Relaxed structures: Ga3Al2InN6

In Ga3Al2InN6, every Ga atom was replaced by Sc or Y. Each began in the structure of Ga3Al2InN6, and the atoms and the lattice relaxed within its symmetry.

Ga3Al2InN6 (P31m), relaxed in PBEsol (VASP):
{"group": "P31m", "cell": {"a": 5.568, "c": 5.198}, "sites": [["Al", "2b", "1/3", "2/3", 0.0002], ["Ga", "3c", 0, 0.657, 0.4967], ["In", "1a", 0, 0, 0.0019], ["N", "1a", 0, 0, 0.5845], ["N", "2b", "1/3", "2/3", 0.6331], ["N", "3c", 0, 0.6321, 0.122]]}

Ga3Al2InN6 (P31m), relaxed in LAK (VASP):
{"group": "P31m", "cell": {"a": 5.617, "c": 5.233}, "sites": [["Al", "2b", "1/3", "2/3", 0.0003], ["Ga", "3c", 0, 0.6565, 0.4967], ["In", "1a", 0, 0, 0.0036], ["N", "1a", 0, 0, 0.5838], ["N", "2b", "1/3", "2/3", 0.6351], ["N", "3c", 0, 0.6292, 0.1202]]}

Ga3Al2InN6 (P31m), relaxed in rev-vdW-DF2 (CP2K):
{"group": "P31m", "cell": {"a": 5.622, "c": 5.252}, "sites": [["Al", "2b", "1/3", "2/3", 0.9998], ["Ga", "3c", 0, 0.3435, 0.5034], ["In", "1a", 0, 0, 0.998], ["N", "1a", 0, 0, 0.4163], ["N", "2b", "1/3", "2/3", 0.3641], ["N", "3c", 0, 0.3709, 0.8794]]}

Sc3Al2InN6 (P31m), relaxed in rev-vdW-DF2 (CP2K):
{"group": "P31m", "cell": {"a": 5.918, "c": 5.221}, "sites": [["Al", "2b", "1/3", "2/3", 0.0025], ["In", "1a", 0, 0, 0.9831], ["N", "1a", 0, 0, 0.4124], ["N", "2b", "1/3", "2/3", 0.365], ["N", "3c", 0, 0.6271, 0.8984], ["Sc", "3c", 0, 0.6579, 0.4884]]}

Y3Al2InN6 (P31m), relaxed in LAK (VASP):
{"group": "P31m", "cell": {"a": 6.182, "c": 5.552}, "sites": [["Al", "2b", "1/3", "2/3", 0.01], ["In", "1a", 0, 0, 0.9928], ["N", "1a", 0, 0, 0.385], ["N", "2b", "1/3", "2/3", 0.3456], ["N", "3c", 0, 0.3734, 0.9118], ["Y", "3c", 0, 0.342, 0.4888]]}

Y3Al2InN6 (P31m), relaxed in rev-vdW-DF2 (CP2K):
{"group": "P31m", "cell": {"a": 6.186, "c": 5.505}, "sites": [["Al", "2b", "1/3", "2/3", 0.0086], ["In", "1a", 0, 0, 0.9894], ["N", "1a", 0, 0, 0.3868], ["N", "2b", "1/3", "2/3", 0.3482], ["N", "3c", 0, 0.625, 0.9116], ["Y", "3c", 0, 0.6584, 0.4887]]}

Sc3Al2InN6 (P31m), held on the lattice of Ga3Al2InN6, relaxed in PBEsol (VASP):
{"group": "P31m", "cell": {"a": 5.568, "c": 5.198}, "sites": [["Al", "2b", "1/3", "2/3", 0.9958], ["In", "1a", 0, 0, 0.0085], ["N", "1a", 0, 0, 0.5999], ["N", "2b", "1/3", "2/3", 0.6436], ["N", "3c", 0, 0.6302, 0.1056], ["Sc", "3c", 0, 0.6575, 0.5017]]}

Sc3Al2InN6 (P31m), held on the lattice of Ga3Al2InN6, relaxed in rev-vdW-DF2 (CP2K):
{"group": "P31m", "cell": {"a": 5.622, "c": 5.252}, "sites": [["Al", "2b", "1/3", "2/3", 0.9953], ["In", "1a", 0, 0, 0.0086], ["N", "1a", 0, 0, 0.596], ["N", "2b", "1/3", "2/3", 0.6443], ["N", "3c", 0, 0.6269, 0.1065], ["Sc", "3c", 0, 0.6569, 0.502]]}
